Relaxed structures: In2SbBi

Superlattices of In2SbBi and Ga2SbBi were built with (0001) interfaces. Each has n planes of In and then n of Ga, and n was varied. Indices refer to the conventional cell of the ordered crystal (R3m). On the cubic axes of the simpler crystal in which Sb and Bi aren't told apart, (0001) is of the type {111}. Each stands free: its atoms and lattice relaxed, so the two kinds of layer share one in-plane lattice. The two pure crystals are given unstrained, in the same structure.

InGaSbBi (R3m), 2 + 2 superlattice, relaxed in PBEsol:
{"group": "R3m", "cell": {"a": 4.546, "c": 44.495}, "sites": [["Bi", "3a", 0, 0, 0.0619], ["Bi", "3a", 0, 0, 0.5627], ["Ga", "3a", 0, 0, 0.2484], ["Ga", "3a", 0, 0, 0.501], ["In", "3a", 0, 0, 0.7539], ["In", "3a", 0, 0, 0.9968], ["Sb", "3a", 0, 0, 0.3082], ["Sb", "3a", 0, 0, 0.8172]]}

InGaSbBi (R3m), 4 + 4 superlattice, relaxed in PBEsol:
{"group": "R3m", "cell": {"a": 4.587, "c": 87.803}, "sites": [["Bi", "3a", 0, 0, 0.2161], ["Bi", "3a", 0, 0, 0.471], ["Bi", "3a", 0, 0, 0.7213], ["Bi", "3a", 0, 0, 0.9664], ["Ga", "3a", 0, 0, 0.1287], ["Ga", "3a", 0, 0, 0.2473], ["Ga", "3a", 0, 0, 0.5023], ["Ga", "3a", 0, 0, 0.8737], ["In", "3a", 0, 0, 0.3756], ["In", "3a", 0, 0, 0.6205], ["In", "3a", 0, 0, 0.7543], ["In", "3a", 0, 0, 0.9993], ["Sb", "3a", 0, 0, 0.0983], ["Sb", "3a", 0, 0, 0.3435], ["Sb", "3a", 0, 0, 0.5884], ["Sb", "3a", 0, 0, 0.8435]]}
